Computed properties of LiBiBr4 (R-3m)

The starting structure is that of PbI2 (R-3m), with Pb replaced by equal parts of Li and Bi and I replaced by Br in one ordered arrangement.

Method
We optimised the atoms and lattice with plane-wave PBE+D3(BJ) in VASP, keeping the symmetry. For comparison we relaxed it with the machine-learned potential PET-MAD-S 1.6+D3(BJ) and rVV10 (Quantum ESPRESSO).

Computing times, on virtual CPUs of a shared server
Method | k-points | One run
PBE+D3(BJ) (VASP) | 7×7×7 | not given
rVV10 (Quantum ESPRESSO) | 7×7×7 | 92 s on 6 CPUs
PET-MAD-S 1.6+D3(BJ) | n/a | under 1 s on 1 CPU
One run is the wall time to compute the 6-atom cell from scratch, at fixed geometry with those k-points, plus any analysis of its bands, orbitals and charges, which differs between methods.

The formation energy's elemental references include the Br2 molecule.

Structure
{"space_group": "R-3m (No. 166, hexagonal axes)", "abc_angstrom": [4.199, 4.199, 32.324], "angles": [90, 90, 120], "sites": [["Li", "3a", 0, 0, 0], ["Br", "6c", 0, 0, 0.1146], ["Br", "6c", 0, 0, 0.2898], ["Bi", "3b", 0, 0, 0.5]]}

Li has 6 Br at 2.80 Å; Bi has 6 Br at 2.95 Å.

Stability
At 0 K, PBE+D3(BJ) finds no imaginary vibration at the zone centre, though PET-MAD-S 1.6+D3(BJ) finds it unstable, with imaginary vibration in a supercell of 24 atoms (down to 28i cm⁻¹).

Properties
Formation energy (eV/atom): PBE+D3(BJ) gives −0.933, PET-MAD-S 1.6+D3(BJ) gives −0.980
Volume per atom (Å³): PBE+D3(BJ) gives 27.42, PET-MAD-S 1.6+D3(BJ) gives 27.75, rVV10 gives 28.59
Bulk modulus (GPa): PET-MAD-S 1.6+D3(BJ) gives 31
Highest TO phonon at Γ (cm⁻¹): PBE+D3(BJ) gives 222, PET-MAD-S 1.6+D3(BJ) gives 228

It has no band gap in PBE+D3(BJ).